Trigonal AcFeO6Br from first principles

AcFeO6Br was modelled from AcFeO6I (P312) by replacing I by Br.

Structure relaxed by r2SCAN in the program VASP. Also run on that structure: PBEsol+SOC (VASP). Relaxed separately: PBEsol (VASP) and the machine-learned potential SevenNet-0.

Computing times, on virtual CPUs of a shared Intel Xeon server
Method | k-points | One run
r2SCAN (VASP) | 6×6×6 | 3.1 min on 4 CPUs
PBEsol (VASP) | 6×6×6 | 2.1 min on 2 CPUs
PBEsol+SOC (VASP) | 6×6×6 | 3 min on 8 CPUs
rSCAN (VASP) | 6×6×6 | 10 min on 1 CPU
MGGAC (VASP) | 6×6×6 | 9.8 min on 1 CPU
HSE12 (VASP) | 4×4×3 | 10 min on 16 CPUs
HSE06 (VASP) | 6×6×6 | 24 min on 16 CPUs
SevenNet-0 | n/a | under 1 s on 1 CPU
One run is the wall time to compute the 9-atom cell from scratch, at fixed geometry with those k-points, plus any analysis of its bands, orbitals and charges, which differs between methods. HSE06 (VASP) takes its exact exchange from every second k-point along each axis.

A machine-learned potential finds that this structure, once disturbed, distorts and gains at least 10 meV per atom. r2SCAN tends to overstate a metal's moments. r2SCAN often misses the gap of magnetic compounds like this one. The formation energy's elemental references include the Br2 molecule. The density of states is a broadened average over interpolated bands, and can be 20% or more from the value at the Fermi level itself. The spins were started parallel, and another order may lie lower. A review of the runs doubts the density of states and spin moment per atom from r2SCAN (VASP), as the run may have ended in a false, metastable or unconverged electronic or spin state. A review of the runs doubts the density of states from rSCAN (VASP), as the average over energy may be far from the value at the Fermi level itself, and can even change the other way.

{"space_group": "P312 (No. 149)", "abc_angstrom": [5.162, 5.162, 5.334], "angles": [90, 90, 120], "sites": [["O", "6l", 0.3218, 0.2756, 0.2058], ["Fe", "1a", 0, 0, 0], ["Br", "1e", 0.6667, 0.3333, 0], ["Ac", "1d", 0.3333, 0.6667, 0.5]]}

At 0 K, SevenNet-0 finds no imaginary vibration in a supercell of 72 atoms.

Property | Method and value
Formation energy (eV/atom) | r2SCAN gives −1.339
Spin moment per atom (μB) | r2SCAN gives 0.35, PBEsol gives 0.22, PBEsol+SOC gives 0.22
Volume per atom (Å³) | r2SCAN gives 13.67, SevenNet-0 gives 14.33
Bulk modulus (GPa) | SevenNet-0 gives 99
Density of states at E_F (states/eV per atom) | r2SCAN gives 0.44, PBEsol gives 0.48, PBEsol+SOC gives 0.49

It has no band gap in r2SCAN, and the states at the Fermi level are mainly Fe d and O p.